Crystal record: Ti3WCu3 (R3m)

This crystal was built from Ti3MoCu3 (R3m; itself made from Ti by substitution) by replacing Mo by W.

Method
The geometry is from r2SCAN (VASP, 500 eV cutoff) under symmetry constraints. Single-point runs followed with BEEF-vdW (VASP). Values from PBEsol (VASP) and the machine-learned potential SevenNet-0 follow a separate relaxation.

Computing times, on virtual CPUs of a shared Intel Xeon server
Method | k-points | One run
r2SCAN (VASP) | 16×16×16 | 11 min on 16 CPUs
PBEsol (VASP) | 16×16×16 | 3.1 min on 16 CPUs
BEEF-vdW (VASP) | 16×16×16 | 8.9 min on 6 CPUs
SevenNet-0 | n/a | under 1 s on 1 CPU
One run is the wall time to compute the 7-atom cell from scratch, at fixed geometry with those k-points, plus any analysis of its bands, orbitals and charges, which differs between methods.

A machine-learned potential finds that this structure, once disturbed, distorts and gains at least 112 meV per atom. BEEF-vdW is a GGA with nonlocal correlation for dispersion forces, fitted with surface chemistry in mind. The density of states is a broadened average over interpolated bands, and can be 20% or more from the value at the Fermi level itself.

Structure
The crystal is trigonal, R3m (No. 160, hexagonal axes), with a = 2.790 Å, c = 45.992 Å. Its sites are Ti 3a (0, 0, 0.2929), 3a (0, 0, 0.8535), 3a (0, 0, 0.1366); Cu 3a (0, 0, 0.0062), 3a (0, 0, 0.4231), 3a (0, 0, 0.7146); W 3a (0, 0, 0.5731).

Properties
Property | Method and value
Formation energy (eV/atom) | r2SCAN gives 0.165, PBEsol gives 0.143, SevenNet-0 gives −0.020
Volume per atom (Å³) | r2SCAN gives 14.76, PBEsol gives 14.35, SevenNet-0 gives 14.90
Bulk modulus (GPa) | SevenNet-0 gives 138
Density of states at E_F (states/eV per atom) | r2SCAN gives 0.86, PBEsol gives 0.97, BEEF-vdW gives 0.96

It has no band gap in r2SCAN.

Stability
At 0 K, SevenNet-0 finds no imaginary vibration at the zone centre. In r2SCAN it is unstable against its elements.